Relaxed structures: Cs2PdHgI6

One point defect at a time was put into Cs2PdHgI6: Hg-on-Pd antisite; Hg vacancy. The perfect cell has 40 atoms. Its lattice was held, and the atoms relaxed.

A neutral Hg-on-Pd antisite in Cs2PdHgI6 (I4/mmm), 40-atom cell, relaxed in PBE:
{"group": "I4/mmm", "cell": {"a": 12.266, "c": 23.868}, "sites": [["Cs", "16m", 0.2489, 0.2489, 0.3753], ["Hg", "2a", 0, 0, 0], ["Hg", "4c", 0, 0.5, 0], ["Hg", "4e", 0, 0, 0.2543], ["I", "4e", 0, 0, 0.1419], ["I", "4e", 0, 0, 0.3663], ["I", "8g", 0, 0.5, 0.1139], ["I", "8i", 0, 0.2368, 0], ["I", "8j", 0, 0.2176, 0.5], ["I", "16n", 0, 0.2821, 0.2501], ["Pd", "2b", 0, 0, 0.5], ["Pd", "4d", 0, 0.5, 0.25]]}

A neutral Hg vacancy in Cs2PdHgI6 (I4/mmm), 40-atom cell, relaxed in PBE:
{"group": "I4/mmm", "cell": {"a": 12.266, "c": 23.868}, "sites": [["Cs", "16m", 0.2436, 0.2436, 0.12], ["Hg", "2b", 0, 0, 0.5], ["Hg", "4d", 0, 0.5, 0.25], ["I", "4e", 0, 0, 0.1399], ["I", "4e", 0, 0, 0.3797], ["I", "8g", 0, 0.5, 0.1369], ["I", "8i", 0, 0.2816, 0], ["I", "8j", 0, 0.2818, 0.5], ["I", "16n", 0, 0.221, 0.2605], ["Pd", "4c", 0, 0.5, 0], ["Pd", "4e", 0, 0, 0.2575]]}
